Relaxed structures: Al2Bi2Te3

In Al2Bi2Te3, every Al atom was replaced by Sc, Ga or In. Each began in the structure of Al2Bi2Te3, and the atoms and the lattice relaxed within its symmetry.

Sc2Bi2Te3 (R-3m), relaxed in PBE+D3(BJ) (VASP):
{"group": "R-3m", "cell": {"a": 4.109, "c": 42.966}, "sites": [["Bi", "6c", 0, 0, 0.1449], ["Sc", "6c", 0, 0, 0.2913], ["Te", "3a", 0, 0, 0], ["Te", "6c", 0, 0, 0.4124]]}

In2Bi2Te3 (R-3m), held on the lattice of Al2Bi2Te3, relaxed in PBE+D3(BJ) (VASP):
{"group": "R-3m", "cell": {"a": 4.076, "c": 41.475}, "sites": [["Bi", "6c", 0, 0, 0.1435], ["In", "6c", 0, 0, 0.2878], ["Te", "3a", 0, 0, 0], ["Te", "6c", 0, 0, 0.4197]]}
